Relaxed structures: SiH3I

Hydrostatic pressure was applied to SiH3I. The atoms and the lattice relaxed at each pressure.

SiH3I (Pmn21), at 1.5 GPa, relaxed in HSE06+D3 (VASP):
{"group": "Pmn2_1", "cell": {"a": 6.84, "b": 5.928, "c": 4.31}, "sites": [["H", "2a", 0, 0.9183, 0.6585], ["H", "4b", 0.1777, 0.8546, 0.1383], ["I", "2a", 0, 0.3529, 0.1168], ["Si", "2a", 0, 0.9517, 0.9975]]}

SiH3I (Pmn21), at 1.5 GPa, relaxed in rVV10 (our DFT code):
{"group": "Pmn2_1", "cell": {"a": 6.703, "b": 5.92, "c": 4.249}, "sites": [["H", "2a", 0, 0.9175, 0.65], ["H", "4b", 0.1824, 0.8515, 0.1395], ["I", "2a", 0, 0.3576, 0.1242], ["Si", "2a", 0, 0.9493, 0.9962]]}

SiH3I (Pmn21), at 1.5 GPa, relaxed in r2SCAN+D3(BJ) (our DFT code):
{"group": "Pmn2_1", "cell": {"a": 6.714, "b": 5.914, "c": 4.259}, "sites": [["H", "2a", 0, 0.9188, 0.6538], ["H", "4b", 0.1809, 0.8549, 0.1394], ["I", "2a", 0, 0.3557, 0.1199], ["Si", "2a", 0, 0.9526, 0.997]]}

SiH3I (Pmn21), at 1.5 GPa, relaxed in LDA (SIESTA):
{"group": "Pmn2_1", "cell": {"a": 6.41, "b": 5.722, "c": 4.057}, "sites": [["H", "2a", 0, 0.9136, 0.624], ["H", "4b", 0.1957, 0.848, 0.1508], ["I", "2a", 0, 0.3657, 0.1297], ["Si", "2a", 0, 0.9465, 0.9941]]}

SiH3I (Pmn21), at 3 GPa, relaxed in HSE06+D3 (VASP):
{"group": "Pmn2_1", "cell": {"a": 6.564, "b": 5.77, "c": 4.149}, "sites": [["H", "2a", 0, 0.9128, 0.6452], ["H", "4b", 0.1851, 0.8523, 0.1441], ["I", "2a", 0, 0.3614, 0.12], ["Si", "2a", 0, 0.9502, 0.9962]]}

SiH3I (Pmn21), at 3 GPa, relaxed in rVV10 (our DFT code):
{"group": "Pmn2_1", "cell": {"a": 6.513, "b": 5.808, "c": 4.136}, "sites": [["H", "2a", 0, 0.912, 0.6408], ["H", "4b", 0.1876, 0.8495, 0.1437], ["I", "2a", 0, 0.3626, 0.1261], ["Si", "2a", 0, 0.9475, 0.9952]]}

SiH3I (Pmn21), at 3 GPa, relaxed in r2SCAN+D3(BJ) (our DFT code):
{"group": "Pmn2_1", "cell": {"a": 6.502, "b": 5.783, "c": 4.13}, "sites": [["H", "2a", 0, 0.9128, 0.6433], ["H", "4b", 0.1867, 0.8524, 0.1439], ["I", "2a", 0, 0.3615, 0.1225], ["Si", "2a", 0, 0.9504, 0.9959]]}

SiH3I (Pmn21), at 3 GPa, relaxed in LDA (SIESTA):
{"group": "Pmn2_1", "cell": {"a": 6.253, "b": 5.62, "c": 3.97}, "sites": [["H", "2a", 0, 0.9075, 0.6154], ["H", "4b", 0.2007, 0.8472, 0.1546], ["I", "2a", 0, 0.3702, 0.1325], ["Si", "2a", 0, 0.9443, 0.9923]]}

SiH3I (Pmn21), at 4.5 GPa, relaxed in HSE06+D3 (VASP):
{"group": "Pmn2_1", "cell": {"a": 6.381, "b": 5.666, "c": 4.046}, "sites": [["H", "2a", 0, 0.9084, 0.636], ["H", "4b", 0.1904, 0.8507, 0.1477], ["I", "2a", 0, 0.3662, 0.1232], ["Si", "2a", 0, 0.9487, 0.995]]}

SiH3I (Pmn21), at 4.5 GPa, relaxed in rVV10 (our DFT code):
{"group": "Pmn2_1", "cell": {"a": 6.377, "b": 5.724, "c": 4.055}, "sites": [["H", "2a", 0, 0.9076, 0.6339], ["H", "4b", 0.1915, 0.8483, 0.1467], ["I", "2a", 0, 0.3661, 0.128], ["Si", "2a", 0, 0.9461, 0.9942]]}

SiH3I (Pmn21), at 4.5 GPa, relaxed in r2SCAN+D3(BJ) (our DFT code):
{"group": "Pmn2_1", "cell": {"a": 6.355, "b": 5.688, "c": 4.042}, "sites": [["H", "2a", 0, 0.9081, 0.6355], ["H", "4b", 0.1909, 0.8507, 0.147], ["I", "2a", 0, 0.3655, 0.1252], ["Si", "2a", 0, 0.9487, 0.9947]]}

SiH3I (Pmn21), at 4.5 GPa, relaxed in LDA (GPAW):
{"group": "Pmn2_1", "cell": {"a": 6.112, "b": 5.517, "c": 3.906}, "sites": [["H", "2a", 0, 0.8994, 0.614], ["H", "4b", 0.2035, 0.8455, 0.1552], ["I", "2a", 0, 0.3716, 0.1337], ["Si", "2a", 0, 0.9408, 0.9915]]}
